Relaxed structures: Ga2PAs

Biaxial strain was applied to Ga2PAs in the (0001) plane. Positive strain is tensile. The atoms and the rest of the lattice relaxed, so that the only stress is the imposed one.

Ga2PAs (P3m1), -3% biaxial strain in the (0001) plane, relaxed in PBEsol (VASP):
{"group": "P3m1", "cell": {"a": 3.791, "c": 6.527}, "sites": [["As", "1b", "1/3", "2/3", 0.8702], ["Ga", "1a", 0, 0, 0.0123], ["Ga", "1b", "1/3", "2/3", 0.496], ["P", "1a", 0, 0, 0.3725]]}

Ga2PAs (P3m1), -1.5% biaxial strain in the (0001) plane, relaxed in PBEsol (VASP):
{"group": "P3m1", "cell": {"a": 3.85, "c": 6.486}, "sites": [["As", "1b", "1/3", "2/3", 0.8721], ["Ga", "1a", 0, 0, 0.0105], ["Ga", "1b", "1/3", "2/3", 0.4945], ["P", "1a", 0, 0, 0.374]]}

Ga2PAs (P3m1), +1.5% biaxial strain in the (0001) plane, relaxed in PBEsol (VASP):
{"group": "P3m1", "cell": {"a": 3.967, "c": 6.412}, "sites": [["As", "1b", "1/3", "2/3", 0.8754], ["Ga", "1a", 0, 0, 0.0072], ["Ga", "1b", "1/3", "2/3", 0.4919], ["P", "1a", 0, 0, 0.3765]]}

Ga2PAs (P3m1), +3% biaxial strain in the (0001) plane, relaxed in PBEsol (VASP):
{"group": "P3m1", "cell": {"a": 4.026, "c": 6.38}, "sites": [["As", "1b", "1/3", "2/3", 0.8769], ["Ga", "1a", 0, 0, 0.0057], ["Ga", "1b", "1/3", "2/3", 0.4909], ["P", "1a", 0, 0, 0.3775]]}

Ga2PAs (P3m1), +3% biaxial strain in the (0001) plane, other dimensions held, relaxed in PBEsol (VASP):
{"group": "P3m1", "cell": {"a": 4.026, "c": 6.447}, "sites": [["As", "1b", "1/3", "2/3", 0.8763], ["Ga", "1a", 0, 0, 0.0065], ["Ga", "1b", "1/3", "2/3", 0.4916], ["P", "1a", 0, 0, 0.3767]]}
